Relaxed structures: Ni5AlAs

In Ni5AlAs, every Al atom was replaced by Mg, Cd or Tl. Each began in the structure of Ni5AlAs, and the atoms and the lattice relaxed within its symmetry.

Ni5AlAs (P4/mmm), relaxed in LDA (GPAW):
{"group": "P4/mmm", "cell": {"a": 3.567, "c": 6.278}, "sites": [["Al", "1c", 0.5, 0.5, 0], ["As", "1b", 0, 0, 0.5], ["Ni", "1a", 0, 0, 0], ["Ni", "4i", 0, 0.5, 0.2707]]}

Ni5AlAs (P4/mmm), relaxed in LAK (VASP):
{"group": "P4/mmm", "cell": {"a": 3.685, "c": 6.395}, "sites": [["Al", "1c", 0.5, 0.5, 0], ["As", "1b", 0, 0, 0.5], ["Ni", "1a", 0, 0, 0], ["Ni", "4i", 0, 0.5, 0.2711]]}

Ni5MgAs (P4/mmm), relaxed in PBEsol (VASP):
{"group": "P4/mmm", "cell": {"a": 3.634, "c": 6.478}, "sites": [["As", "1b", 0, 0, 0.5], ["Mg", "1c", 0.5, 0.5, 0], ["Ni", "1a", 0, 0, 0], ["Ni", "4i", 0, 0.5, 0.2812]]}

Ni5CdAs (P4/mmm), relaxed in PBEsol (VASP):
{"group": "P4/mmm", "cell": {"a": 3.7, "c": 6.461}, "sites": [["As", "1b", 0, 0, 0.5], ["Cd", "1c", 0.5, 0.5, 0], ["Ni", "1a", 0, 0, 0], ["Ni", "4i", 0, 0.5, 0.2872]]}

Ni5TlAs (P4/mmm), relaxed in PBEsol (VASP):
{"group": "P4/mmm", "cell": {"a": 3.737, "c": 6.483}, "sites": [["As", "1b", 0, 0, 0.5], ["Ni", "1a", 0, 0, 0], ["Ni", "4i", 0, 0.5, 0.2909], ["Tl", "1c", 0.5, 0.5, 0]]}

Ni5TlAs (P4/mmm), relaxed in LDA (GPAW):
{"group": "P4/mmm", "cell": {"a": 3.691, "c": 6.422}, "sites": [["As", "1b", 0, 0, 0.5], ["Ni", "1a", 0, 0, 0], ["Ni", "4i", 0, 0.5, 0.2897], ["Tl", "1c", 0.5, 0.5, 0]]}

Ni5TlAs (P4/mmm), relaxed in LAK (VASP):
{"group": "P4/mmm", "cell": {"a": 3.82, "c": 6.629}, "sites": [["As", "1b", 0, 0, 0.5], ["Ni", "1a", 0, 0, 0], ["Ni", "4i", 0, 0.5, 0.2927], ["Tl", "1c", 0.5, 0.5, 0]]}

Ni5TlAs (P4/mmm), held on the lattice of Ni5AlAs, relaxed in r2SCAN (VASP):
{"group": "P4/mmm", "cell": {"a": 3.616, "c": 6.341}, "sites": [["As", "1b", 0, 0, 0.5], ["Ni", "1a", 0, 0, 0], ["Ni", "4i", 0, 0.5, 0.2904], ["Tl", "1c", 0.5, 0.5, 0]]}

Ni5TlAs (P4/mmm), held on the lattice of Ni5AlAs, relaxed in PBEsol (VASP):
{"group": "P4/mmm", "cell": {"a": 3.608, "c": 6.326}, "sites": [["As", "1b", 0, 0, 0.5], ["Ni", "1a", 0, 0, 0], ["Ni", "4i", 0, 0.5, 0.2899], ["Tl", "1c", 0.5, 0.5, 0]]}
